Crystal record: Ca2Ni2Ge (Fdd2)

The starting structure is that of Ca2Pd2Ge (Fdd2), with Pd replaced by Ni.

Method
VASP relaxed the atoms and the lattice in PBE, with PBE PAW potentials (Ca_pv, Ni_pv, Ge_d), a 520 eV cutoff, Gaussian smearing of 0.1 eV and 6×6×6 k-points along the computed cell's own vectors. The spins are collinear and spin–orbit coupling is left out, so no moment has an orbital part. An atom's moment is the part within a sphere round it, so the atoms' moments needn't add up to the cell's.

Computing times, on virtual CPUs of a shared Intel Xeon server
Method | k-points | Work | Runs | Total CPU time
PBE (VASP) | 6×6×6 | 1 cell of 10 atoms, relaxed | 5 | 6.1 h
A total includes any relaxation, mostly from another method's geometry, and further runs for band edges, spin states, other properties or references, whose cells and meshes can differ.

The PBE formation energy is against the pure elements, each relaxed by the same method, and has no fitted corrections. In a test on known compounds, such values lay typically 0.05 eV per atom from measured enthalpies, and over 0.18 in one case of ten. It doesn't show whether the crystal is stable against other compounds.

Structure
The crystal is orthorhombic (Fdd2). Its 10-atom cell in fractional coordinates:
a, b, c = 5.516, 5.442, 7.986 Å; α, β, γ = 79.92°, 110.2°, 120.45°
Ca 0.7273 0.6656 0.0959
Ca 0.9657 0.3344 0.9041
Ca 0.8116 0.8344 0.5959
Ca 0.3814 0.1656 0.4041
Ni 0.3066 0.6821 0.2458
Ni 0.3787 0.3179 0.7542
Ni 0.3745 0.8179 0.7458
Ni 0.8108 0.1821 0.2542
Ge 0.1208 0.5 0.5
Ge 0.3708 0 0

Spin moments in μB, in the same order of atoms:
PBE: 0.00 0.00 0.00 0.00 0.00 0.00 0.00 0.00 0.00 0.00

Results
Property | Method and value
Net spin moment of the 10-atom cell | PBE gives 0.00 μB
Formation energy | PBE gives −0.428 eV/atom
Volume | PBE gives 19.39 Å³ per atom

In PBE the state given has no atom with a moment of 0.1 μB or more, and no gap or one of under 0.1 eV. Its spins started with sizes of 1.5 μB on Ni. The crystal was first relaxed from a start with parallel spins, and two other patterns of signs were then tried at that geometry. Both ended with much the same moments as the first. An order that wasn't tried may lie lower. The relaxation kept the symmetry of the atoms and their starting spins. Any distortions of under 0.02 Å were then averaged out.